Pb2Sn2S3Te (Pmm2)

The starting structure is that of PbS (Pmmn), with 1/4 of the S replaced by Te and 1/2 of the Pb replaced by Sn in one ordered arrangement.

r2SCAN: meta-GGA DFT (VASP), gave the structure
PBEsol: plane-wave DFT (VASP), relaxed for itself
PET-OMat-S: machine-learned potential, relaxed for itself
BEEF-vdW: plane-wave DFT (VASP), relaxed for itself

Computing times, on virtual CPUs of a shared Intel Xeon server
Method | k-points | One run
r2SCAN (VASP) | 7×5×3 | not given
r2SCAN (GPAW) | 7×5×3 | 3.1 min on 6 CPUs
PBEsol (VASP) | 7×5×3 | not given
BEEF-vdW (VASP) | 7×5×3 | not given
mBJ (VASP) | 7×5×3 | not given
PET-OMat-S | n/a | under 1 s on 1 CPU
One run is the wall time to compute the 8-atom cell from scratch, at fixed geometry with those k-points, plus any analysis of its bands, orbitals and charges, which differs between methods.

A machine-learned potential finds that this structure, once disturbed, distorts and gains at least 5 meV per atom. The formation energy's elemental references include the S8 molecule. BEEF-vdW is a GGA with nonlocal correlation for dispersion forces, fitted with surface chemistry in mind.

data_Pb2Sn2S3Te
_symmetry_space_group_name_H-M 'Pmm2'
_symmetry_Int_Tables_number 25
_cell_length_a 4.251
_cell_length_b 6.069
_cell_length_c 8.716
_cell_angle_alpha 90
_cell_angle_beta 90
_cell_angle_gamma 90
loop_
_atom_site_label
_atom_site_fract_x
_atom_site_fract_y
_atom_site_fract_z
S1 0.5 0 0.3756
S2 0 0.5 0.1039
S3 0 0.5 0.6084
Sn1 0 0 0.6065
Sn2 0.5 0.5 0.9004
Te1 0.5 0 0.8634
Pb1 0 0 0.1452
Pb2 0.5 0.5 0.3965

Sn has 4 S at 2.77 to 3.32 and 2 Te at 3.05 to 3.09 Å.

Property | Method and value
Formation energy (eV/atom) | r2SCAN gives −0.463, PBEsol gives −0.421, PET-OMat-S gives −0.421, BEEF-vdW gives −0.479
Volume per atom (Å³) | r2SCAN gives 28.11, PBEsol gives 26.79, PET-OMat-S gives 28.50, BEEF-vdW gives 29.51

It has no band gap in r2SCAN.

At 0 K, PET-OMat-S finds it unstable, with imaginary vibration at the zone centre (down to 107i cm⁻¹).